Relaxed structures: MgTe

One point defect at a time was put into MgTe: Te interstitial; O interstitial. The perfect cell has 48 atoms. Its lattice was held, and the atoms relaxed.

A neutral Te interstitial in MgTe (P63/mmc), 48-atom cell, relaxed in r2SCAN:
{"group": "R32", "cell": {"a": 14.577, "c": 20.595}, "sites": [["Mg", "18f", 0.0023, 0.8345, 0.2523], ["Mg", "18f", 0.0026, 0.8385, 0.4166], ["Mg", "18f", 0.003, 0.3396, 0.749], ["Mg", "18f", 0.0059, 0.8186, 0.9116], ["Te", "6c", 0, 0, 0.0642], ["Te", "6c", 0, 0, 0.335], ["Te", "9d", 0, 0.5008, 0], ["Te", "9e", 0, 0.1665, 0.5], ["Te", "9e", 0, 0.6728, 0.5], ["Te", "18f", 0.0027, 0.1766, 0.8218], ["Te", "18f", 0.004, 0.5038, 0.67]]}

A neutral Te interstitial in MgTe (P63/mmc), 48-atom cell, relaxed in PBEsol:
{"group": "R32", "cell": {"a": 14.477, "c": 20.443}, "sites": [["Mg", "18f", 0.002, 0.8334, 0.2516], ["Mg", "18f", 0.0025, 0.8394, 0.416], ["Mg", "18f", 0.0028, 0.3395, 0.7487], ["Mg", "18f", 0.0047, 0.8175, 0.9117], ["Te", "6c", 0, 0, 0.065], ["Te", "6c", 0, 0, 0.3335], ["Te", "9d", 0, 0.5004, 0], ["Te", "9e", 0, 0.1665, 0.5], ["Te", "9e", 0, 0.6745, 0.5], ["Te", "18f", 0.0022, 0.1764, 0.8228], ["Te", "18f", 0.003, 0.5035, 0.6694]]}

A neutral O interstitial in MgTe (P63/mmc), 48-atom cell, relaxed in r2SCAN:
{"group": "R3", "cell": {"a": 14.577, "c": 20.595}, "sites": [["Mg", "9b", 0.0001, 0.8317, 0.337], ["Mg", "9b", 0.0002, 0.8171, 0.9966], ["Mg", "9b", 0.0007, 0.8613, 0.17], ["Mg", "9b", 0.0009, 0.8319, 0.8333], ["Mg", "9b", 0.001, 0.3341, 0.1694], ["Mg", "9b", 0.0066, 0.3368, 0.6707], ["Mg", "9b", 0.1649, 0.6667, 0.3347], ["Mg", "9b", 0.1669, 0.1661, 0.5025], ["O", "3a", 0, 0, 0.1438], ["Te", "3a", 0, 0, 0.0434], ["Te", "3a", 0, 0, 0.421], ["Te", "3a", 0, 0, 0.7501], ["Te", "9b", 0.0003, 0.5006, 0.0851], ["Te", "9b", 0.0015, 0.1681, 0.5862], ["Te", "9b", 0.003, 0.6631, 0.9161], ["Te", "9b", 0.0078, 0.5035, 0.7554], ["Te", "9b", 0.1646, 0.4963, 0.9255], ["Te", "9b", 0.165, 0.4981, 0.5803], ["Te", "9b", 0.1696, 0.8287, 0.7538]]}

A neutral O interstitial in MgTe (P63/mmc), 48-atom cell, relaxed in PBEsol:
{"group": "R3", "cell": {"a": 14.477, "c": 20.443}, "sites": [["Mg", "9b", 0.0002, 0.8307, 0.6681], ["Mg", "9b", 0.0004, 0.8165, 0.9961], ["Mg", "9b", 0.0005, 0.8605, 0.1696], ["Mg", "9b", 0.0006, 0.8321, 0.8332], ["Mg", "9b", 0.0011, 0.3339, 0.1698], ["Mg", "9b", 0.007, 0.337, 0.6711], ["Mg", "9b", 0.1649, 0.6671, 0.0037], ["Mg", "9b", 0.166, 0.1655, 0.5024], ["O", "3a", 0, 0, 0.1445], ["Te", "3a", 0, 0, 0.0425], ["Te", "3a", 0, 0, 0.4206], ["Te", "3a", 0, 0, 0.75], ["Te", "9b", 0.0003, 0.5002, 0.0851], ["Te", "9b", 0.0015, 0.168, 0.5865], ["Te", "9b", 0.0039, 0.6745, 0.2481], ["Te", "9b", 0.0078, 0.5039, 0.7557], ["Te", "9b", 0.1638, 0.4957, 0.926], ["Te", "9b", 0.1655, 0.4984, 0.5807], ["Te", "9b", 0.1693, 0.8282, 0.7542]]}
